SnGeSSe (Pmn21)

The starting structure is that of GeSe (Pnma), with half of the Ge replaced by Sn and half of the Se replaced by S in one ordered arrangement.

How was it computed?
rev-vdW-DF2: plane-wave DFT (VASP), gave the structure
HSE06@PBE: hybrid DFT (GPAW), at the rev-vdW-DF2 geometry
r2SCAN+rVV10: meta-GGA DFT (VASP), at the rev-vdW-DF2 geometry

Computing times, on virtual CPUs of a shared server
Method | k-points | One run
rev-vdW-DF2 (VASP) | 9×3×8 | not given
r2SCAN+rVV10 (VASP) | 9×3×8 | not given
HSE06@PBE (GPAW) | 5×2×5 | 6.2 min on 2 CPUs
One run is the wall time to compute the 8-atom cell from scratch, at fixed geometry with those k-points, plus any analysis of its bands, orbitals and charges, which differs between methods.

The formation energy's elemental references include the S8 molecule.

What does the calculation predict?
Band gap (eV): rev-vdW-DF2 gives 0.77, HSE06@PBE gives 1.27, r2SCAN+rVV10 gives 0.91
Formation energy (eV/atom): rev-vdW-DF2 gives −0.425
Volume per atom (Å³): rev-vdW-DF2 gives 23.97

In rev-vdW-DF2 the gap is indirect; the conduction edge is mainly Ge p and Sn p.

Where are the atoms?
{"space_group": "Pmn21 (No. 31)", "abc_angstrom": [3.943, 11.163, 4.357], "angles": [90, 90, 90], "sites": [["S", "2a", 0, 0.8976, 0.4847], ["Ge", "2a", 0, 0.6246, 0.1133], ["Se", "2a", 0, 0.3967, 0.0047], ["Sn", "2a", 0, 0.1321, 0.3974]]}

Sn has 3 S at 2.64 to 2.69 Å; Ge has 3 Se at 2.59 to 2.62 Å.